Relaxed structures: NiF2

Biaxial strain was applied to NiF2 in the (001) plane. Positive strain is tensile. The atoms and the rest of the lattice relaxed, so that the only stress is the imposed one.

NiF2 (P42/mnm), -1.6% biaxial strain in the (001) plane, spin-polarized, relaxed in r2SCAN (VASP):
{"group": "P4_2/mnm", "cell": {"a": 4.57, "c": 3.106}, "sites": [["F", "4g", 0.1961, 0.1961, 0.5], ["Ni", "2a", 0, 0, 0]]}

NiF2 (P42/mnm), -0.8% biaxial strain in the (001) plane, spin-polarized, relaxed in r2SCAN (VASP):
{"group": "P4_2/mnm", "cell": {"a": 4.607, "c": 3.084}, "sites": [["F", "4g", 0.1967, 0.1967, 0.5], ["Ni", "2a", 0, 0, 0]]}

NiF2 (P42/mnm), +0.8% biaxial strain in the (001) plane, spin-polarized, relaxed in r2SCAN (VASP):
{"group": "P4_2/mnm", "cell": {"a": 4.682, "c": 3.041}, "sites": [["F", "4g", 0.1977, 0.1977, 0.5], ["Ni", "2a", 0, 0, 0]]}

NiF2 (P42/mnm), +1.6% biaxial strain in the (001) plane, spin-polarized, relaxed in r2SCAN (VASP) (doubtful):
{"group": "P4_2/mnm", "cell": {"a": 4.719, "c": 3.02}, "sites": [["F", "4g", 0.1982, 0.1982, 0.5], ["Ni", "2a", 0, 0, 0]]}

NiF2 (P42/mnm), +1.6% biaxial strain in the (001) plane, other dimensions held, spin-polarized, relaxed in r2SCAN (VASP) (doubtful):
{"group": "P4_2/mnm", "cell": {"a": 4.719, "c": 3.063}, "sites": [["F", "4g", 0.1971, 0.1971, 0.5], ["Ni", "2a", 0, 0, 0]]}
